Orthorhombic SrMn2Sn2O7 from first principles

The starting structure is that of BaZn2Si2O7 (Cmcm), with Zn replaced by Mn, Si replaced by Sn, and Ba replaced by Sr.

VASP relaxed the atoms and the lattice in PBE+U, with PBE PAW potentials (O, Mn_pv, Sr_sv, Sn_d), a 520 eV cutoff, Gaussian smearing of 0.05 eV, U = 3.9 eV on Mn d and 3×3×3 k-points along the computed cell's own vectors. r2SCAN was run once at that geometry, with no U, from the same starting spins. The spins are collinear and spin–orbit coupling is left out, so no moment has an orbital part. An atom's moment is the part within a sphere round it, so the atoms' moments needn't add up to the cell's. In a test, such moments on V to Ni lay typically 0.2 to 0.4 μB from measured ordered moments. In a test, a search of spin orders like the one below ended with antiparallel spins for three in four known antiferromagnets, and with parallel ones for seven in eight ferromagnets.

Computing times, on virtual CPUs of a shared server
Method | k-points | Work | Runs | Total CPU time
PBE+U (VASP) | 3×3×3 | 1 cell of 24 atoms, relaxed | 8 | 2 h
r2SCAN (VASP) | 3×3×3 | 1 cell of 24 atoms, fixed geometry | 1 | 45 min
A total includes any relaxation, mostly from another method's geometry, and further runs for band edges, spin states, other properties or references, whose cells and meshes can differ.

The PBE+U formation energy is against the pure elements, each relaxed by the same method but with no U on Mn. It includes the fitted corrections of Wang et al. (2021) that the Materials Project uses: −0.687 eV for each O and −1.668 eV for each Mn. In a test on known compounds, such values lay typically 0.05 eV per atom from measured enthalpies, and over 0.18 in one case of ten. It doesn't show whether the crystal is stable against other compounds.

The crystal is orthorhombic (Cmcm). Its 24-atom cell in JSON:
{"lattice_angstrom": [[7.1516, -4.3027, 0.0], [7.1516, 4.3027, 0.0], [0.0, 0.0, 6.9139]], "species": ["O", "O", "O", "O", "O", "O", "O", "O", "O", "O", "O", "O", "O", "O", "Mn", "Mn", "Mn", "Mn", "Sr", "Sr", "Sn", "Sn", "Sn", "Sn"], "fractional": [[0.801, 0.7591, 0.25], [0.4214, 0.8125, 0.4876], [0.7591, 0.801, 0.75], [0.4214, 0.8125, 0.0124], [0.199, 0.2409, 0.75], [0.949, 0.051, 0.75], [0.5786, 0.1875, 0.5124], [0.1875, 0.5786, 0.4876], [0.5786, 0.1875, 0.9876], [0.8125, 0.4214, 0.9876], [0.051, 0.949, 0.25], [0.1875, 0.5786, 0.0124], [0.8125, 0.4214, 0.5124], [0.2409, 0.199, 0.25], [0.3, 0.3, 0.5], [0.7, 0.7, 0.5], [0.3, 0.3, 0.0], [0.7, 0.7, 0.0], [0.7559, 0.2441, 0.25], [0.2441, 0.7559, 0.75], [0.7005, 0.0598, 0.75], [0.9402, 0.2995, 0.75], [0.0598, 0.7005, 0.25], [0.2995, 0.9402, 0.25]]}

Spin moments in μB, in the same order of atoms:
PBE+U: 0.00 −0.02 0.00 0.02 0.00 0.00 0.02 0.02 −0.02 0.02 0.00 −0.02 −0.02 0.00 4.56 −4.56 −4.56 4.56 0.00 0.00 0.00 0.00 0.00 0.00
r2SCAN: 0.00 −0.04 0.00 0.04 0.00 0.00 0.04 0.04 −0.04 0.04 0.00 −0.04 −0.04 0.00 4.45 −4.45 −4.45 4.45 0.00 0.00 0.00 0.00 0.00 0.00

Net spin moment of the 24-atom cell: PBE+U gives 0.00 μB, r2SCAN gives 0.00 μB
Formation energy: PBE+U gives −2.161 eV/atom
Volume: PBE+U gives 17.73 Å³ per atom

In PBE+U the state given has antiparallel spins that cancel, and a gap at the computed k-points. Its spins started with sizes of 5 μB on Mn. The crystal was first relaxed from a start with parallel spins, and two other patterns of signs were then tried at that geometry. The lower lay 29 meV per atom of Mn below the first state, so it was relaxed in its turn and is the one given. The first had parallel spins, with a net moment of 20.00 μB for this cell. An order that wasn't tried may lie lower. The relaxation kept the symmetry of the atoms and their starting spins. Any distortions of under 0.02 Å were then averaged out.